Crystal record: K2PtSe2 (Cmc21)

K2PtSe2 was modelled from Na2PtS2 (Cmc21) by replacing Na by K, then replacing S by Se.

How was it computed?
The geometry is from r2SCAN (our DFT code, 500 eV cutoff) under symmetry constraints. Single-point runs followed with the hybrid HSE06 (VASP) and the hybrid PBE0-1/3+SOC (our DFT code). Values from PBEsol (our DFT code) follow a separate relaxation.

Computing times, on virtual CPUs of a shared AMD EPYC server
Method | k-points | One run
r2SCAN (our DFT code) | 7×7×2 | 2.1 min on 1 CPU
PBEsol (our DFT code) | 7×7×2 | 95 s on 1 CPU
TM (VASP) | 7×7×2 | not given
PBE0-1/3+SOC (our DFT code) | 4×4×1 | 9.4 min on 4 CPUs
HSE06 (VASP) | 4×4×1 | not given
One run is the wall time to compute the 10-atom cell from scratch, at fixed geometry with those k-points, plus any analysis of its bands, orbitals and charges, which differs between methods.

PBE0-1/3 is a global hybrid on PBE, with a third of exact exchange in place of PBE0's quarter. PBE0-1/3 typically makes a semiconductor's gap 1.1 eV too wide.

Where are the atoms?
The crystal is orthorhombic, Cmc21 (No. 36), with a = 3.773 Å, b = 11.982 Å, c = 12.328 Å. Its sites are K 4a (0, 0.0700, 0.9967), 4a (0, 0.6754, 0.2797); Se 4a (0, 0.0533, 0.7322), 4a (0, 0.2073, 0.5144); Pt 4a (0, 0.3695, 0.1232).

What does the calculation predict?
Band gap (eV): r2SCAN gives 1.35, HSE06 gives 2.14, PBEsol gives 1.04, PBE0-1/3+SOC gives 3.43
Formation energy (eV/atom): r2SCAN gives −1.060, PBEsol gives −0.884
Volume per atom (Å³): r2SCAN gives 27.87, PBEsol gives 27.26
Mean static permittivity: r2SCAN gives 8.7, PBEsol gives 9.8
Bulk modulus (GPa): PBEsol gives 31
Harmonic-mean electron mass (m_e): r2SCAN gives 0.640, PBEsol gives 0.596
Harmonic-mean hole mass (m_e): PBEsol gives 2.06
Mean electronic permittivity: r2SCAN gives 5.35, PBEsol gives 6.06
Shear modulus (GPa): PBEsol gives 13

In r2SCAN the gap is indirect; the valence edge is mainly Se p and Pt d; the conduction edge is mainly Se p and Pt d.

What is known of its stability?
At 0 K, r2SCAN finds no imaginary vibration at the zone centre.